Crystal record: Mg3CdZn2S6 (P3m1)

Mg3CdZn2S6 was derived from Mg3CdZn2Se6 (P3m1; itself made from ZnSe by substitution) by replacing Se by S.

How was it computed?
The geometry is from PBE (VASP, 450 eV cutoff) under symmetry constraints. Single-point runs followed with the hybrid HSE06@PBE (GPAW). Values from the machine-learned potential MACE-MPA-0+D3(BJ) follow a separate relaxation.

Computing times, on virtual CPUs of a shared server
Method | k-points | One run
PBE (VASP) | 7×7×1 | not given
MS2 (GPAW) | 7×7×1 | 6.8 min on 4 CPUs
HSE06@PBE (GPAW) | 4×4×1 | 1.7 min on 4 CPUs
MACE-MPA-0+D3(BJ) | n/a | under 1 s on 1 CPU
One run is the wall time to compute the 12-atom cell from scratch, at fixed geometry with those k-points, plus any analysis of its bands, orbitals and charges, which differs between methods.

The formation energy's elemental references include the S8 molecule.

What does the calculation predict?
Property | Method and value
Band gap (eV) | PBE gives 1.91, HSE06@PBE gives 2.87
Formation energy (eV/atom) | PBE gives −1.066, MACE-MPA-0+D3(BJ) gives −1.134
Volume per atom (Å³) | PBE gives 22.57, MACE-MPA-0+D3(BJ) gives 21.86
Mean static permittivity | PBE gives 8.2
Bulk modulus (GPa) | PBE gives 59, MACE-MPA-0+D3(BJ) gives 65
Harmonic-mean electron mass (m_e) | PBE gives 0.199

In PBE the gap is direct; the valence edge is mainly S p; the conduction edge is mainly S s and Zn s. Local-orbital PBE in the program CP2K has no result, as it failed a test of convergence.

What is known of its stability?
At 0 K, PBE finds no imaginary vibration at the zone centre.

Where are the atoms?
The crystal is trigonal (P3m1). Its primitive cell in POSCAR format:
Mg3CdZn2S6
1.0
3.4575 0 -1.9962
-3.4575 0 -1.9962
0 19.6173 0
Mg Zn S Cd
3 2 6 1
Direct
0.3333 0.6667 0.1671
0 0 0.4923
0.6667 0.3333 0.842
0 0 0.0038
0.6667 0.3333 0.329
0.3333 0.6667 0.0414
0.6667 0.3333 0.2089
0 0 0.3665
0.3333 0.6667 0.5342
0.6667 0.3333 0.7167
0 0 0.8837
0.3333 0.6667 0.6644